Relaxed structures: TiMoTaC3

Films of TiMoTaC3 with (010) faces were cut to different thicknesses. Each has the bulk's composition, and bare surfaces. Indices refer to the conventional cell of the ordered crystal (C2/m). The in-plane lattice was held at the bulk's, and all atoms relaxed.

The (010) surface of TiMoTaC3 (C2/m), 4.6 Å film, relaxed in r2SCAN (VASP):
12
Lattice="5.3665 0.0013 0 -1.7962 5.0616 0 0 0 16.1221" pbc="T T F"
C 3.569 1.271 6.499
C 0.001 3.792 6.499
Ti 0 0 6.694
Ta 1.785 2.531 6.678
Mo 2.683 0.001 8.061
C 0.885 1.255 8.061
Mo -0.898 2.531 8.061
C 2.685 3.808 8.061
Ti 0 0 9.428
Ta 1.785 2.531 9.445
C 3.569 1.271 9.623
C 0.001 3.792 9.623

The (010) surface of TiMoTaC3 (C2/m), 4.6 Å film, relaxed in PBEsol (VASP):
12
Lattice="5.3288 0 0 -1.7848 5.0259 0 0 0 16.1221" pbc="T T F"
C 3.547 1.259 6.508
C -0.003 3.767 6.508
Ti 0 0 6.7
Ta 1.772 2.513 6.672
Mo 2.664 0 8.061
C 0.881 1.249 8.061
Mo -0.892 2.513 8.061
C 2.663 3.777 8.061
Ti 0 0 9.423
Ta 1.772 2.513 9.45
C 3.547 1.259 9.614
C -0.003 3.767 9.614

The (010) surface of TiMoTaC3 (C2/m), 9.3 Å film, relaxed in r2SCAN (VASP):
24
Lattice="5.3665 0.0013 0 -1.7962 5.0616 0 0 0 20.7493" pbc="T T F"
C 3.548 1.274 6.487
C 0.022 3.789 6.487
Ti 0 0 6.693
Ta 1.785 2.531 6.679
Mo 2.683 0.001 7.904
C 0.9 1.257 8.024
Mo -0.898 2.531 8.024
C 2.67 3.806 8.024
Ti 0 0 9.64
C 3.6 1.273 9.623
C -0.03 3.79 9.623
Ta 1.785 2.531 9.677
Ta 2.683 0.001 11.072
C 0.868 1.26 11.126
Ti -0.898 2.531 11.109
C 2.702 3.803 11.126
Mo 0 0 12.725
C 3.569 1.275 12.725
C 0.002 3.788 12.725
Mo 1.785 2.531 12.845
Ta 2.683 0.001 14.07
Ti -0.898 2.531 14.056
C 0.92 1.258 14.262
C 2.65 3.805 14.262

The (010) surface of TiMoTaC3 (C2/m), 9.3 Å film, relaxed in PBEsol (VASP):
24
Lattice="5.3288 0 0 -1.7848 5.0259 0 0 0 20.7493" pbc="T T F"
C 3.528 1.266 6.511
C 0.016 3.76 6.511
Ti 0 0 6.717
Ta 1.772 2.513 6.697
Mo 2.664 0 7.97
Mo -0.892 2.513 8.045
C 0.887 1.246 8.052
C 2.657 3.78 8.052
Ti 0 0 9.643
C 3.581 1.259 9.617
C -0.037 3.767 9.617
Ta 1.772 2.513 9.668
Ta 2.664 0 11.082
C 0.856 1.254 11.133
Ti -0.892 2.513 11.106
C 2.688 3.772 11.133
Mo 0 0 12.704
C 3.55 1.267 12.698
C -0.006 3.759 12.698
Mo 1.772 2.513 12.779
Ti -0.892 2.513 14.032
Ta 2.664 0 14.052
C 0.909 1.247 14.239
C 2.635 3.779 14.239

The (010) surface of TiMoTaC3 (C2/m), 13.9 Å film, relaxed in r2SCAN (VASP):
36
Lattice="5.3665 0.0013 0 -1.7962 5.0616 0 0 0 25.3765" pbc="T T F"
C 3.543 1.273 6.457
C 0.027 3.79 6.457
Ti 0 0 6.675
Ta 1.785 2.531 6.658
Mo 2.683 0.001 7.887
C 0.898 1.255 8.01
Mo -0.898 2.531 8.019
C 2.673 3.808 8.01
Ti 0 0 9.6
C 3.601 1.27 9.609
Ta 1.785 2.531 9.617
C -0.031 3.793 9.609
Ta 2.683 0.001 11.099
C 0.872 1.262 11.117
Ti -0.898 2.531 11.143
C 2.698 3.801 11.117
Mo 0 0 12.688
C 3.578 1.28 12.688
Mo 1.785 2.531 12.688
C -0.008 3.783 12.688
Ti -0.898 2.531 14.233
Ta 2.683 0.001 14.277
C 0.872 1.262 14.259
C 2.698 3.801 14.259
Ti 0 0 15.777
C 3.601 1.27 15.767
Ta 1.785 2.531 15.759
C -0.031 3.793 15.767
C 0.898 1.255 17.366
Mo -0.898 2.531 17.357
C 2.673 3.808 17.366
Mo 2.683 0.001 17.489
Ti 0 0 18.701
Ta 1.785 2.531 18.719
C 3.543 1.273 18.92
C 0.027 3.79 18.92

The (010) surface of TiMoTaC3 (C2/m), 13.9 Å film, relaxed in PBEsol (VASP):
36
Lattice="5.3288 0 0 -1.7848 5.0259 0 0 0 25.3765" pbc="T T F"
C 3.526 1.265 6.496
C 0.018 3.761 6.496
Ti 0 0 6.71
Ta 1.772 2.513 6.691
Mo 2.664 0 7.981
C 0.882 1.243 8.05
C 2.662 3.783 8.05
Mo -0.892 2.513 8.053
Ti 0 0 9.616
C 3.581 1.256 9.62
Ta 1.772 2.513 9.632
C -0.037 3.77 9.62
Ta 2.664 0 11.12
C 0.86 1.254 11.136
Ti -0.892 2.513 11.146
C 2.684 3.772 11.136
Mo 0 0 12.688
C 3.558 1.276 12.688
Mo 1.772 2.513 12.688
C -0.014 3.75 12.688
C 0.86 1.254 14.24
Ti -0.892 2.513 14.231
C 2.684 3.772 14.24
Ta 2.664 0 14.256
Ta 1.772 2.513 15.745
Ti 0 0 15.761
C 3.581 1.256 15.756
C -0.037 3.77 15.756
C 0.882 1.243 17.327
Mo -0.892 2.513 17.323
C 2.662 3.783 17.327
Mo 2.664 0 17.396
Ti 0 0 18.666
Ta 1.772 2.513 18.685
C 3.526 1.265 18.88
C 0.018 3.761 18.88
